Crystal record: TiSnPtS6 (P3m1)

TiSnPtS6 was modelled from HfSnPtS6 (P3m1; itself made from PtS2 by substitution) by replacing Hf by Ti.

The geometry is from r2SCAN+D3(BJ) (our DFT code, 500 eV cutoff) under symmetry constraints. Values from the hybrid HSE06+D3(BJ) (VASP) and rVV10 (our DFT code) follow a separate relaxation.

Computing times, on virtual CPUs of a shared AMD EPYC server
Method | k-points | One run
r2SCAN+D3(BJ) (our DFT code) | 9×9×2 | 62 s on 1 CPU
rVV10 (our DFT code) | 9×9×2 | 33 s on 1 CPU
r2SCAN-L (VASP) | 9×9×2 | not given
r2SCAN (VASP) | 9×9×2 | not given
LC-ωPBE (our DFT code) | 5×5×1 | 67 s on 1 CPU
HSE06+D3(BJ) (VASP) | 8×8×2 | not given
PBEsol+DMFT (w2dynamics) | 12×12×2 | not given
One run is the wall time to compute the 9-atom cell from scratch, at fixed geometry with those k-points, plus any analysis of its bands, orbitals and charges, which differs between methods. HSE06+D3(BJ) (VASP) takes its exact exchange from every second k-point along each axis. DMFT's k-points and times are for primitive cells, which can have fewer atoms, and one run covers its bands and all the iterations of its loop.

Spin-orbit coupling is left out of the properties listed below, though the crystal holds Pt. The formation energy's elemental references include the S8 molecule. HSE06+D3(BJ) (VASP): In tests on layered crystals, this functional made a layer's own lattice about 1% too small, and put the layers about 3% too close.

The crystal is trigonal, P3m1 (No. 156), with a = 3.542 Å, c = 16.900 Å. Its sites are S 1c (2/3, 1/3, 0.2664), 1b (1/3, 2/3, 0.0918), 1c (2/3, 1/3, 0.5782), 1b (1/3, 2/3, 0.4119), 1c (2/3, 1/3, 0.9140), 1b (1/3, 2/3, 0.7378); Sn 1a (0, 0, 0.0029); Ti 1a (0, 0, 0.6580); Pt 1a (0, 0, 0.3392).

At 0 K, r2SCAN+D3(BJ) finds no imaginary vibration at the zone centre, though rVV10 finds a vibration that is very soft or unstable.

Band gap (eV): r2SCAN+D3(BJ) gives 0.46, HSE06+D3(BJ) gives 0.79, rVV10 gives 0.20
Formation energy (eV/atom): r2SCAN+D3(BJ) gives −0.883, HSE06+D3(BJ) gives −0.869, rVV10 gives −0.779
Volume per atom (Å³): r2SCAN+D3(BJ) gives 20.40, HSE06+D3(BJ) gives 19.12, rVV10 gives 20.96
Harmonic-mean electron mass (m_e): r2SCAN+D3(BJ) gives 0.944

In r2SCAN+D3(BJ) the gap is indirect; the valence edge is mainly S p; the conduction edge is mainly Ti d. LC-ωPBE typically makes a semiconductor's gap 4.5 eV too wide. The hybrid LC-ωPBE in our DFT code disagrees on the band gap, giving 5.38 eV. Dynamical mean-field theory (PBEsol+DMFT in w2dynamics; U = 3.7 eV and J = 0.57 eV on Ti d; a static U of 3 eV on S p) describes the paramagnet at 600 K. Such results depend on U and J, and a gap is typically 0.6 eV off. The paramagnet is an insulator, whose states are 3% Ti d just below the gap and 84% just above. It has a gap of about 0.4 eV and no large unscreened d moment.